Relaxed structures: Ni4TiSiO8

In Ni4TiSiO8, one Ni atom in 8 was replaced by Ga, Sb or Bi. All runs used one cell of 28 atoms, in which the atoms and the lattice relaxed.

Ga substituting for Ni in Ni4TiSiO8 (F-43m), 1 in 8, spin-polarized, relaxed in PBEsol:
28
Lattice="-4.0616 0 4.0616 -4.1061 0.0323 -4.1061 0.0322 -8.1733 0.0322" pbc="T T T"
Ti -4.103 0.027 -4.103
Ni -3.069 -3.045 -3.069
O -3.051 -1.033 -3.051
O -5.12 -7.093 -3.015
Ni -5.081 -5.106 -3.039
O -2.993 -5.134 -2.993
Si -2.027 -6.095 -2.027
O -7.076 -7.093 -1.059
O -2.968 -7.059 -1.05
O -1.061 -5.078 -1.061
O -2.983 -3.011 -1.064
O -5.179 -1.099 -1.117
O -1.067 -1.098 -1.067
Ni -5.068 -7.129 -1.007
Ni -7.101 -5.106 -1.019
O -5.108 -5.109 -1.047
Ga -1.019 -3.057 -1.019
Ni -3.091 -0.981 -1.048
Ti -4.047 -4.086 0.014
Ni -3.022 -7.144 1.04
O -1.085 -3.015 1.015
Ni -5.11 -0.981 0.97
O -5.112 -7.059 1.094
O -2.998 -5.128 1.064
O -5.125 -3.011 1.078
O -3.008 -1.078 1.054
Si -2.053 -2.038 2.009
O -3.047 -3.015 2.977

Sb substituting for Ni in Ni4TiSiO8 (F-43m), 1 in 8, spin-polarized, relaxed in PBEsol:
28
Lattice="-4.0968 0 4.0968 -4.0884 -0.144 -4.0884 -0.1417 -8.5532 -0.1417" pbc="T T T"
O -3.147 -5.6 -3.147
Ni -3.054 -3.192 -3.054
O -3.021 -1.147 -3.021
O -5.099 -2.966 -2.869
Si -2.221 -6.642 -2.221
Si -6.09 -2.001 -1.993
Ni -5.266 -7.564 -1.17
O -3.198 -7.582 -1.228
O -1.22 -5.807 -1.22
O -5.314 -5.504 -1.217
O -3.097 -3.22 -1.055
O -1.081 -1.225 -1.081
O -6.966 -2.966 -1.002
Ni -3.09 -1.104 -1.028
O -5.118 -1.045 -1.021
Sb -0.912 -3.377 -0.912
Ti -4.268 -4.385 -0.171
Ti -0.029 -0.029 -0.029
O -5.325 -7.582 0.899
Ni -3.227 -7.502 0.869
O -1.21 -7.538 0.913
Ni -1.151 -5.531 0.859
O -3.199 -5.408 0.898
O -5.152 -3.22 1
Ni -5.125 -1.104 1.007
O -3.028 -1.03 1.068
O -3.184 -7.538 2.887
Ni -3.237 -5.531 2.945

Bi substituting for Ni in Ni4TiSiO8 (F-43m), 1 in 8, spin-polarized, relaxed in PBEsol:
28
Lattice="-4.1567 0 4.1567 -4.1729 -0.1135 -4.1729 -0.1134 -8.3239 -0.1134" pbc="T T T"
O -3.195 -5.412 -3.195
Ni -3.152 -3.131 -3.152
Ni -5.261 -5.381 -3.13
O -3.142 -1.092 -3.142
O -5.221 -3.067 -2.898
Si -2.255 -6.453 -2.255
Si -6.2 -2.048 -2.044
O -1.263 -5.608 -1.263
Ni -5.331 -7.371 -1.175
O -3.246 -7.355 -1.237
Ni -7.287 -5.381 -1.104
O -5.279 -5.371 -1.123
O -7.055 -3.067 -1.064
O -3.253 -3.11 -1.131
O -5.237 -1.07 -1.08
Ni -3.17 -1.059 -1.09
O -1.123 -0.983 -1.123
Bi -0.998 -3.319 -0.998
Ti -0.157 -8.245 -0.157
Ti -4.255 -4.265 -0.098
O -5.394 -7.355 0.91
Ni -3.236 -7.292 0.921
O -5.288 -3.11 0.904
O -1.212 -7.255 0.982
O -3.131 -5.209 1.026
Ni -5.247 -1.059 0.987
O -3.044 -1.074 1.113
O -3.175 -7.255 2.945
